Relaxed structures: In4GaAlN6

Films of In4GaAlN6 with (010) faces were cut to different thicknesses. Each has the bulk's composition, and bare surfaces. Indices refer to the conventional cell of the ordered crystal (Cm). On the hexagonal axes of the simpler crystal in which Al and In aren't told apart, (010) is of the type {10-10}. The in-plane lattice was held at the bulk's, and all atoms relaxed.

In4GaAlN6 (Cm), relaxed in r2SCAN (VASP):
{"group": "Cm", "cell": {"a": 5.908, "b": 10.254, "c": 5.484, "beta": 90.05}, "sites": [["Al", "2a", 0.3392, 0, 0.0113], ["Ga", "2a", 0.1581, 0.5, 0.5104], ["In", "4b", 0.1731, 0.1617, 0.512], ["In", "4b", 0.328, 0.337, 0.0132], ["N", "2a", 0.1327, 0.5, 0.1522], ["N", "2a", 0.36, 0, 0.6652], ["N", "4b", 0.1821, 0.1509, 0.116], ["N", "4b", 0.3217, 0.3451, 0.6173]]}

The (010) surface of In4GaAlN6 (Cm), 5.1 Å film, relaxed in r2SCAN (VASP):
12
Lattice="5.4844 0.0003 0 -0.0057 5.9083 0 0 0 16.334" pbc="T T F"
N 2.075 4.038 6.506
N 4.815 1.861 6.585
In 2.745 2.045 6.617
In 0.001 3.853 6.617
N 1.798 0.827 8.167
Al 5.368 0.956 8.167
Ga 2.627 4.956 8.167
N 4.599 5.118 8.167
N 4.815 1.861 9.749
In 2.745 2.045 9.717
In 0.001 3.853 9.717
N 2.075 4.038 9.828

The (010) surface of In4GaAlN6 (Cm), 5.1 Å film, relaxed in PBEsol (VASP):
12
Lattice="5.4796 0 0 -0.006 5.8932 0 0 0 16.334" pbc="T T F"
N 2.073 4.035 6.5
N 4.81 1.852 6.57
In 2.746 2.048 6.629
In 0.005 3.836 6.628
N 1.798 0.822 8.167
Al 5.358 0.957 8.167
Ga 2.621 4.938 8.167
N 4.586 5.1 8.167
In 2.746 2.048 9.705
In 0.005 3.836 9.706
N 4.81 1.852 9.764
N 2.073 4.035 9.834

The (010) surface of In4GaAlN6 (Cm), 10.2 Å film, relaxed in r2SCAN (VASP):
24
Lattice="5.4844 0.0003 0 -0.0057 5.9083 0 0 0 21.4472" pbc="T T F"
N 2.089 4.038 6.488
N 4.821 1.885 6.601
In 0.026 3.856 6.649
In 2.761 2.061 6.651
N 1.816 0.823 8.136
Al 5.397 0.95 8.113
Ga 2.658 4.968 8.091
N 4.621 5.125 8.145
N 4.834 1.863 9.706
N 2.081 4.003 9.728
In 2.655 1.916 9.837
In 5.387 3.964 9.843
In 5.39 1.01 11.604
In 2.652 4.87 11.61
N 2.084 1.049 11.719
N 4.831 4.817 11.741
N 4.624 2.171 13.302
N 1.813 3.778 13.311
Al 5.394 3.904 13.335
Ga 2.661 2.014 13.356
In 0.029 0.902 14.798
N 4.819 4.839 14.847
In 2.759 5.015 14.797
N 2.092 1.084 14.959

The (010) surface of In4GaAlN6 (Cm), 10.2 Å film, relaxed in PBEsol (VASP):
24
Lattice="5.4796 0 0 -0.006 5.8932 0 0 0 21.4472" pbc="T T F"
N 2.088 4.034 6.491
N 4.819 1.875 6.591
In 2.766 2.066 6.675
In 0.033 3.838 6.67
N 1.818 0.819 8.144
Al 5.391 0.949 8.118
Ga 2.655 4.952 8.097
N 4.611 5.106 8.15
N 4.823 1.861 9.713
N 2.073 3.992 9.73
In 2.65 1.912 9.843
In 5.381 3.954 9.845
In 5.384 1.008 11.602
In 2.647 4.859 11.604
N 2.076 1.046 11.717
N 4.82 4.808 11.734
Ga 2.658 2.006 13.35
N 4.614 2.16 13.297
N 1.815 3.766 13.303
Al 5.388 3.896 13.33
In 0.036 0.891 14.778
In 2.763 5.013 14.772
N 4.816 4.822 14.856
N 2.092 1.088 14.956

The (010) surface of In4GaAlN6 (Cm), 15.3 Å film, relaxed in r2SCAN (VASP):
36
Lattice="5.4844 0.0003 0 -0.0057 5.9083 0 0 0 26.5604" pbc="T T F"
N 2.093 4.042 6.478
N 4.825 1.888 6.592
In 2.764 2.064 6.636
In 0.03 3.86 6.642
N 1.82 0.827 8.124
Al 5.401 0.955 8.106
Ga 2.662 4.97 8.083
N 4.626 5.128 8.14
N 4.843 1.865 9.701
N 2.088 4.01 9.722
In 2.664 1.923 9.818
In 5.394 3.966 9.835
In 5.4 1.011 11.607
In 2.659 4.875 11.613
N 2.088 1.044 11.693
N 4.832 4.827 11.736
Ga 2.676 2.014 13.28
N 4.639 2.163 13.28
N 1.823 3.775 13.28
Al 5.41 3.895 13.28
N 4.832 4.827 14.824
N 2.088 1.044 14.868
In 2.659 4.875 14.947
In 5.4 1.011 14.953
In 2.664 1.923 16.743
In 5.394 3.966 16.725
N 2.088 4.01 16.838
N 4.843 1.865 16.859
N 1.82 0.827 18.436
N 4.626 5.128 18.42
Al 5.401 0.955 18.455
Ga 2.662 4.97 18.477
In 2.764 2.064 19.924
In 0.03 3.86 19.919
N 4.825 1.888 19.969
N 2.093 4.042 20.083

The (010) surface of In4GaAlN6 (Cm), 15.3 Å film, relaxed in PBEsol (VASP):
36
Lattice="5.4796 0 0 -0.006 5.8932 0 0 0 26.5604" pbc="T T F"
N 2.094 4.038 6.49
N 4.825 1.878 6.589
In 2.772 2.069 6.668
In 0.039 3.841 6.67
N 1.825 0.823 8.139
Al 5.397 0.954 8.117
Ga 2.66 4.955 8.098
N 4.617 5.11 8.153
N 4.832 1.864 9.715
N 2.081 4 9.733
In 2.661 1.92 9.83
In 5.389 3.956 9.844
In 5.394 1.008 11.611
In 2.655 4.863 11.616
N 2.08 1.041 11.697
N 4.821 4.817 11.734
Ga 2.671 2.006 13.28
N 4.628 2.15 13.28
N 1.826 3.765 13.28
Al 5.403 3.885 13.28
N 4.821 4.817 14.826
N 2.08 1.041 14.863
In 5.394 1.008 14.95
In 2.655 4.863 14.944
In 2.661 1.92 16.73
In 5.389 3.956 16.716
N 4.832 1.864 16.846
N 2.081 4 16.828
N 1.825 0.823 18.421
Al 5.397 0.954 18.443
N 4.617 5.11 18.408
Ga 2.66 4.955 18.462
In 2.772 2.069 19.893
In 0.039 3.841 19.891
N 4.825 1.878 19.971
N 2.094 4.038 20.07
